Relaxed structures: Ag3PO4

In Ag3PO4, every P atom was replaced by As or Sb. Each began in the structure of Ag3PO4, and the atoms and the lattice relaxed within its symmetry.

Ag3PO4 (R3c), relaxed in LDA (CP2K):
{"group": "R3c", "cell": {"a": 8.332, "c": 10.289}, "sites": [["Ag", "18b", 0.0297, 0.2632, 0.9959], ["O", "6a", 0, 0, 0.0776], ["O", "18b", 0.0905, 0.2027, 0.278], ["P", "6a", 0, 0, 0.2306]]}

Ag3AsO4 (R3c), relaxed in LDA (CP2K):
{"group": "R3c", "cell": {"a": 8.498, "c": 10.451}, "sites": [["Ag", "18b", 0.0225, 0.2596, 0.9925], ["As", "6a", 0, 0, 0.2323], ["O", "6a", 0, 0, 0.0666], ["O", "18b", 0.103, 0.2201, 0.2845]]}

Ag3SbO4 (R3c), relaxed in PBEsol (our DFT code):
{"group": "R3c", "cell": {"a": 8.765, "c": 10.781}, "sites": [["Ag", "18b", 0.0091, 0.2531, 0.9879], ["O", "6a", 0, 0, 0.0553], ["O", "18b", 0.0948, 0.5427, 0.959], ["Sb", "6a", 0, 0, 0.234]]}

Ag3AsO4 (R3c), held on the lattice of Ag3PO4, relaxed in r2SCAN (our DFT code):
{"group": "R3c", "cell": {"a": 8.51, "c": 10.455}, "sites": [["Ag", "18b", 0.038, 0.2681, 0.9976], ["As", "6a", 0, 0, 0.2299], ["O", "6a", 0, 0, 0.0662], ["O", "18b", 0.1035, 0.2176, 0.2804]]}

Ag3AsO4 (R3c), held on the lattice of Ag3PO4, relaxed in PBEsol (our DFT code):
{"group": "R3c", "cell": {"a": 8.387, "c": 10.619}, "sites": [["Ag", "18b", 0.0414, 0.2663, 0.9974], ["As", "6a", 0, 0, 0.2304], ["O", "6a", 0, 0, 0.0671], ["O", "18b", 0.1018, 0.2225, 0.2802]]}

Ag3AsO4 (R3c), held on the lattice of Ag3PO4, relaxed in LDA (CP2K):
{"group": "R3c", "cell": {"a": 8.333, "c": 10.288}, "sites": [["Ag", "18b", 0.0308, 0.2643, 0.9945], ["As", "6a", 0, 0, 0.2316], ["O", "6a", 0, 0, 0.0643], ["O", "18b", 0.1085, 0.2236, 0.2836]]}
